Relaxed structures: In2O3

Biaxial strain was applied to In2O3 in the (10-10) plane. Positive strain is tensile. The atoms and the rest of the lattice relaxed, so that the only stress is the imposed one.

In2O3 (R-3c), -1% biaxial strain in the (10-10) plane, relaxed in PBE (VASP):
{"group": "C2/c", "cell": {"a": 9.756, "b": 5.525, "c": 5.852, "beta": 123.61}, "sites": [["In", "8f", 0.1085, 0.2508, 0.0731], ["O", "4e", 0, 0.4526, 0.25], ["O", "8f", 0.1482, 0.1025, 0.7505]]}

In2O3 (R-3c), -0.5% biaxial strain in the (10-10) plane, relaxed in PBE (VASP):
{"group": "C2/c", "cell": {"a": 9.71, "b": 5.553, "c": 5.867, "beta": 123.41}, "sites": [["In", "8f", 0.1078, 0.2504, 0.0722], ["O", "4e", 0, 0.4531, 0.25], ["O", "8f", 0.1482, 0.1021, 0.7503]]}

In2O3 (R-3c), +0.5% biaxial strain in the (10-10) plane, relaxed in PBE (VASP):
{"group": "C2/c", "cell": {"a": 9.622, "b": 5.609, "c": 5.9, "beta": 123.01}, "sites": [["In", "8f", 0.1064, 0.2496, 0.0706], ["O", "4e", 0, 0.4539, 0.25], ["O", "8f", 0.1483, 0.1014, 0.7498]]}

In2O3 (R-3c), +1% biaxial strain in the (10-10) plane, relaxed in PBE (VASP):
{"group": "C2/c", "cell": {"a": 9.58, "b": 5.636, "c": 5.917, "beta": 122.82}, "sites": [["In", "8f", 0.1058, 0.2493, 0.0697], ["O", "4e", 0, 0.4542, 0.25], ["O", "8f", 0.1483, 0.1011, 0.7495]]}

In2O3 (R-3c), +1% biaxial strain in the (10-10) plane, other dimensions held, relaxed in PBE (VASP):
{"group": "C2/c", "cell": {"a": 9.666, "b": 5.636, "c": 5.925, "beta": 122.94}, "sites": [["In", "8f", 0.1063, 0.2496, 0.07], ["O", "4e", 0, 0.4537, 0.25], ["O", "8f", 0.1483, 0.1015, 0.7497]]}
